Relaxed structures: Cd3Zn2SeTe4

In Cd3Zn2SeTe4, a fraction x of the Te atoms was replaced by S. Every composition used one cell of 20 atoms with 8 of these sites, and the atoms and the lattice relaxed.

Cd3Zn2SeTe4 (Cm), relaxed in PBEsol (VASP):
{"group": "Cm", "cell": {"a": 7.629, "b": 4.419, "c": 18.237, "beta": 97.94}, "sites": [["Cd", "2a", 0.0006, 0, 0.0018], ["Cd", "2a", 0.1991, 0, 0.5964], ["Cd", "2a", 0.3019, 0.5, 0.4059], ["Se", "2a", 0.3505, 0.5, 0.5514], ["Te", "2a", 0.052, 0, 0.1566], ["Te", "2a", 0.147, 0.5, 0.9418], ["Te", "2a", 0.2509, 0, 0.7521], ["Te", "2a", 0.4485, 0, 0.3463], ["Zn", "2a", 0.0992, 0.5, 0.7966], ["Zn", "2a", 0.4003, 0, 0.2011]]}

Cd3Zn2SeS4 (Cm), relaxed in PBEsol (VASP):
{"group": "Cm", "cell": {"a": 6.939, "b": 4.012, "c": 16.764, "beta": 97.89}, "sites": [["Cd", "2a", 0.0006, 0, 0.0019], ["Cd", "2a", 0.2055, 0, 0.6152], ["Cd", "2a", 0.2962, 0.5, 0.3893], ["S", "2a", 0.0509, 0, 0.1536], ["S", "2a", 0.1482, 0.5, 0.9452], ["S", "2a", 0.2557, 0, 0.7662], ["S", "2a", 0.4439, 0, 0.3327], ["Se", "2a", 0.3491, 0.5, 0.5464], ["Zn", "2a", 0.1022, 0.5, 0.806], ["Zn", "2a", 0.3976, 0, 0.1936]]}
